Trigonal BaPbS2 from first principles

The starting structure is that of PbS (Fm-3m), with half of the Pb replaced by Ba in one ordered arrangement.

Method
PBEsol: plane-wave DFT (GPAW), gave the structure
HSE06@PBE: hybrid DFT (GPAW), at the PBEsol geometry
SevenNet-0: machine-learned potential, relaxed for itself
GLLB-SC: DFT with a model potential (GPAW), at the PBEsol geometry

Computing times, on virtual CPUs of a shared server
Method | k-points | One run
PBEsol (GPAW) | 7×7×7 | 3.1 min on 2 CPUs
GLLB-SC (GPAW) | 7×7×7 | 4.1 min on 2 CPUs
HSE06@PBE (GPAW) | 4×4×4 | 5.8 min on 2 CPUs
SevenNet-0 | n/a | under 1 s on 1 CPU
One run is the wall time to compute the 4-atom cell from scratch, at fixed geometry with those k-points, plus any analysis of its bands, orbitals and charges, which differs between methods.

Spin-orbit coupling is left out of the properties listed below, though the crystal holds Pb. The formation energy's elemental references include the S8 molecule.

Properties
Band gap (eV): PBEsol gives 1.67, HSE06@PBE gives 2.47, GLLB-SC gives 3.34
Formation energy (eV/atom): PBEsol gives −1.322, SevenNet-0 gives −1.336
Volume per atom (Å³): PBEsol gives 28.79, SevenNet-0 gives 30.34
Bulk modulus (GPa): PBEsol gives 53, SevenNet-0 gives 47
Harmonic-mean electron mass (m_e): PBEsol gives 0.266, GLLB-SC gives 0.339
Shear modulus (GPa): PBEsol gives 27, SevenNet-0 gives 21
Highest TO phonon at Γ (cm⁻¹): PBEsol gives 232, SevenNet-0 gives 230

In PBEsol the gap is direct; the valence edge is mainly S p and Pb s; the conduction edge is mainly Pb p and S s.

Stability
At 0 K, PBEsol finds no imaginary vibration at the zone centre, though SevenNet-0 finds a vibration that is very soft or unstable.

Structure
data_BaPbS2
_symmetry_space_group_name_H-M 'R-3m'
_symmetry_Int_Tables_number 166
_cell_length_a 4.342
_cell_length_b 4.342
_cell_length_c 21.159
_cell_angle_alpha 90
_cell_angle_beta 90
_cell_angle_gamma 120
loop_
_atom_site_label
_atom_site_fract_x
_atom_site_fract_y
_atom_site_fract_z
S1 0 0 0.2542
Ba1 0 0 0.5
Pb1 0 0 0

Ba has 6 S at 3.12 Å; Pb has 6 S at 3.01 Å.